Relaxed structures: InGaSe2

A uniaxial stress strained a sheet of InGaSe2 in its plane, at right angles to a shortest lattice vector. Positive strain is tensile. The atoms and the rest of the lattice relaxed, so that the only stress is the imposed one.

A sheet of InGaSe2, -1.6% uniaxial strain in its plane, at right angles to a shortest lattice vector, relaxed in PBE (GPAW):
4
Lattice="0 3.956 0 -3.3564 -1.978 0 0 0 18.1148" pbc="T T F"
Se -1.127 1.978 6.487
In -2.227 0 7.846
Ga -2.233 0 10.489
Se -1.125 1.978 11.633

A sheet of InGaSe2, -0.8% uniaxial strain in its plane, at right angles to a shortest lattice vector, relaxed in PBE (GPAW):
4
Lattice="0 3.947 0 -3.3837 -1.9735 0 0 0 18.1148" pbc="T T F"
Se -1.132 1.974 6.492
In -2.251 0 7.845
Ga -2.254 0 10.489
Se -1.131 1.974 11.628

A sheet of InGaSe2, +0.8% uniaxial strain in its plane, at right angles to a shortest lattice vector, relaxed in PBE (GPAW):
4
Lattice="0 3.9309 0 -3.4383 -1.9654 0 0 0 18.1148" pbc="T T F"
Se -1.142 1.965 6.504
In -2.297 0 7.844
Ga -2.294 0 10.489
Se -1.143 1.965 11.618

A sheet of InGaSe2, +1.6% uniaxial strain in its plane, at right angles to a shortest lattice vector, relaxed in PBE (GPAW):
4
Lattice="0 3.9236 0 -3.4656 -1.9618 0 0 0 18.1148" pbc="T T F"
Se -1.147 1.962 6.51
In -2.32 0 7.843
Ga -2.314 0 10.489
Se -1.15 1.962 11.612

A sheet of InGaSe2, +1.6% uniaxial strain in its plane, at right angles to a shortest lattice vector, other dimensions held, relaxed in PBE (GPAW):
4
Lattice="0 3.9387 0 -3.4656 -1.9693 0 0 0 18.1148" pbc="T T F"
Se -1.149 1.969 6.514
In -2.318 0 7.843
Ga -2.314 0 10.489
Se -1.151 1.969 11.609
